Computed properties of La2Pd3Au4 (Fmmm)

The starting structure is a calculated one from the Alexandria database (agm005621612).

Structure relaxed by r2SCAN in the program VASP. Relaxed separately: PBEsol (VASP) and the machine-learned potential PET-MAD-S 1.6.

Computing times, on virtual CPUs of a shared Intel Xeon server
Method | k-points | One run
r2SCAN (VASP) | 7×7×7 | not given
r2SCAN (GPAW) | 7×7×7 | 1.8 h on 8 CPUs
PBEsol (VASP) | 7×7×7 | not given
PET-MAD-S 1.6 | n/a | under 1 s on 1 CPU
One run is the wall time to compute the 9-atom cell from scratch, at fixed geometry with those k-points, plus any analysis of its bands, orbitals and charges, which differs between methods.

A machine-learned potential finds that this structure, once disturbed, distorts and gains at least 5 meV per atom. The density of states is a broadened average over interpolated bands, and can be 20% or more from the value at the Fermi level itself.

data_La2Pd3Au4
_symmetry_space_group_name_H-M 'Fmmm'
_symmetry_Int_Tables_number 69
_cell_length_a 5.486
_cell_length_b 9.402
_cell_length_c 13.983
_cell_angle_alpha 90
_cell_angle_beta 90
_cell_angle_gamma 90
loop_
_atom_site_label
_atom_site_fract_x
_atom_site_fract_y
_atom_site_fract_z
Pd1 0 0 0
Pd2 0.25 0.25 0
La1 0 0 0.3691
Au1 0 0.1608 0.1703

At 0 K, PET-MAD-S 1.6 finds it unstable against strain.

Method | Formation energy (eV/atom) | Volume per atom (Å³) | Density of states at E_F (states/eV per atom)
r2SCAN | −0.794 | 20.03 | 0.39
PBEsol | −0.731 | 19.29 | 0.40
PET-MAD-S 1.6 | −0.754 | 20.28 | n/a

It has no band gap in r2SCAN.